Relaxed structures: InGa3Al4As8

One point defect at a time was put into InGa3Al4As8: As-on-Ga antisite (site 1 of 3); As-on-Ga antisite (site 2 of 3). The perfect cell has 32 atoms. Its lattice was held, and the atoms relaxed.

A neutral As-on-Ga antisite (site 1 of 3) in InGa3Al4As8 (Pm), 32-atom cell, relaxed in r2SCAN:
32
Lattice="-6.9857 4.041 0.0009 6.9857 4.041 -0.0009 0.0018 4.041 -13.3131" pbc="T T T"
Ga 2.353 6.078 -13.266
Ga -1.177 8.082 -13.294
Ga 5.763 8.082 -13.312
Ga 2.353 10.086 -13.266
As 5.657 8.082 -10.871
As -4.598 5.975 -10.816
As 2.388 6.148 -10.817
As -1.174 8.082 -10.822
As 1.135 4.041 -10.009
Al 4.672 6.049 -9.973
Al -2.314 6.074 -9.972
Ga 1.144 8.082 -9.971
As -2.299 6.062 -7.52
As 4.686 6.061 -7.521
As 1.161 8.082 -7.503
As 1.179 4.041 -7.387
Al -1.172 4.041 -6.675
Al -4.623 6.045 -6.711
Al 2.363 6.078 -6.712
Al -1.167 8.082 -6.67
As -4.551 6.042 -4.269
As 2.435 6.081 -4.27
As -1.264 4.041 -4.215
As -1.265 8.082 -4.206
In 1.174 4.041 -3.338
Al -2.326 6.056 -3.341
Al 4.659 6.067 -3.342
In 1.158 8.082 -3.269
As -2.332 2.032 -0.858
As -2.332 6.05 -0.858
As -5.833 4.041 -0.655
As 1.162 4.041 -0.721

A neutral As-on-Ga antisite (site 1 of 3) in InGa3Al4As8 (Pm), 32-atom cell, relaxed in PBEsol:
32
Lattice="-6.9789 4.0347 0.0004 6.9789 4.0347 -0.0004 0.0007 4.0347 -13.2843" pbc="T T T"
Ga -1.182 8.069 -13.28
Ga 2.351 6.066 -13.235
Ga 2.351 10.072 -13.235
As -4.59 5.957 -10.779
As 2.389 6.147 -10.779
As -1.174 8.069 -10.811
As 5.654 8.069 -10.831
As 1.142 4.035 -10.035
Al 4.674 6.028 -9.937
Al -2.305 6.076 -9.937
Ga 1.127 8.069 -9.945
As 4.684 6.046 -7.493
As -2.295 6.058 -7.493
As 1.152 8.069 -7.487
As 1.177 4.035 -7.449
Al -1.166 4.035 -6.672
Al -4.623 6.036 -6.713
Al 2.356 6.068 -6.713
Al -1.164 8.069 -6.635
As -4.556 6.039 -4.269
As 2.423 6.065 -4.269
As -1.259 4.035 -4.213
As -1.255 8.069 -4.177
In 1.169 4.035 -3.315
Al -2.329 6.045 -3.332
Al 4.65 6.059 -3.332
In 1.168 8.069 -3.249
As -2.334 2.03 -0.849
As -2.334 6.04 -0.849
As 1.16 4.035 -0.706
As -5.825 4.035 -0.635
Ga 5.755 4.035 0

A neutral As-on-Ga antisite (site 2 of 3) in InGa3Al4As8 (Pm), 32-atom cell, relaxed in r2SCAN:
32
Lattice="-6.9857 4.041 0.0009 6.9857 4.041 -0.0009 0.0018 4.041 -13.3131" pbc="T T T"
Ga -1.164 8.044 -13.277
Ga 5.822 8.119 -13.278
As 2.538 6.061 -13.209
Ga 2.33 10.102 -13.23
As -1.253 4.029 -10.817
As -4.699 6.061 -10.77
As -1.253 8.094 -10.817
As 2.184 6.061 -10.684
Al -2.365 6.061 -9.973
Al 4.559 6.061 -10.002
Ga 1.063 4.003 -9.949
Ga 1.063 8.12 -9.949
As 4.621 6.061 -7.551
As 1.132 4.022 -7.483
As -2.324 6.061 -7.518
As 1.132 8.101 -7.483
Al -1.2 4.018 -6.703
Al -4.645 6.061 -6.692
Al 2.303 6.061 -6.727
Al -1.2 8.105 -6.703
As -1.239 3.992 -4.252
As -4.475 6.061 -4.252
As 2.405 6.061 -4.273
As -1.239 8.131 -4.252
Al -2.196 6.061 -3.408
In 1.177 4.012 -3.304
Al 4.634 6.061 -3.348
In 1.177 8.111 -3.304
As -1.867 6.061 -1.022
As -2.352 2.02 -0.848
As 1.174 4.007 -0.675
As -5.812 4.075 -0.674

A neutral As-on-Ga antisite (site 2 of 3) in InGa3Al4As8 (Pm), 32-atom cell, relaxed in PBEsol:
32
Lattice="-6.9789 4.0347 0.0004 6.9789 4.0347 -0.0004 0.0007 4.0347 -13.2843" pbc="T T T"
As 2.408 6.052 -13.272
Ga -1.187 8.034 -13.224
Ga 5.792 8.105 -13.224
Ga 2.358 10.087 -13.182
As -1.201 4.036 -10.777
As -1.201 8.068 -10.777
As -4.653 6.052 -10.735
As 2.274 6.052 -10.726
Ga 1.123 4.011 -9.96
Al 4.627 6.052 -9.988
Ga 1.123 8.093 -9.96
Al -2.331 6.052 -9.936
As 1.145 4.025 -7.486
As -2.316 6.052 -7.487
As 4.643 6.052 -7.535
As 1.145 8.079 -7.486
Al -1.184 4.019 -6.685
Al -4.643 6.052 -6.688
Al 2.322 6.052 -6.728
Al -1.184 8.085 -6.685
As 2.425 6.052 -4.281
As -1.253 4.009 -4.226
As -4.517 6.052 -4.235
As -1.253 8.095 -4.226
Al -2.256 6.052 -3.358
In 1.164 4.036 -3.309
Al 4.644 6.052 -3.33
In 1.164 8.068 -3.309
As -2.102 6.052 -0.896
As -2.341 2.017 -0.838
As -5.851 3.972 -0.696
As 1.128 4.097 -0.696
